Relaxed structures: Fe3Cu3Al2

The amount of Co in Fe3Cu3Al2 was varied, by putting it in place of one Fe atom (next to 6 Al, 6 Cu and 2 Fe) in cells of 32 and 16 atoms. In each cell the atoms and the lattice relaxed.

Co substituting for Fe (next to 6 Al, 6 Cu and 2 Fe) in Fe3Cu3Al2 (R-3m), 8.33% Co, spin-polarized, relaxed in PBEsol (VASP):
{"group": "R-3m", "cell": {"a": 8.138, "c": 19.719}, "sites": [["Al", "6c", 0, 0, 0.2477], ["Al", "18h", 0.0006, 0.5003, 0.2473], ["Co", "3b", 0, 0, 0.5], ["Cu", "3a", 0, 0, 0], ["Cu", "6c", 0, 0, 0.122], ["Cu", "9e", 0, 0.5, 0], ["Cu", "18h", 0.0002, 0.5001, 0.122], ["Fe", "6c", 0, 0, 0.3727], ["Fe", "9d", 0, 0.5, 0.5], ["Fe", "18h", 0.0002, 0.5001, 0.6278]]}

Co substituting for Fe (next to 6 Al, 6 Cu and 2 Fe) in Fe3Cu3Al2 (R-3m), 16.7% Co, spin-polarized, relaxed in PBEsol (VASP):
16
Lattice="2.0333 -3.5218 0 -2.0333 -3.5218 0 -2.0333 1.1739 -13.1209" pbc="T T T"
Cu 0 -2.348 -13.113
Fe -2.033 -3.522 -12.334
Al -2.033 -1.174 -11.389
Cu 0 -2.348 -10.721
Co -2.033 -3.522 -9.841
Cu -2.033 -1.174 -8.96
Al 0 -2.348 -8.292
Fe -2.033 -3.522 -7.347
Cu -2.033 -1.174 -6.569
Fe 0 -2.348 -5.82
Al -2.033 -3.522 -4.883
Cu 0 -4.696 -4.163
Fe 0 -2.348 -3.28
Cu -2.033 -3.522 -2.397
Al 0 -4.696 -1.677
Fe 0 -2.348 -0.741
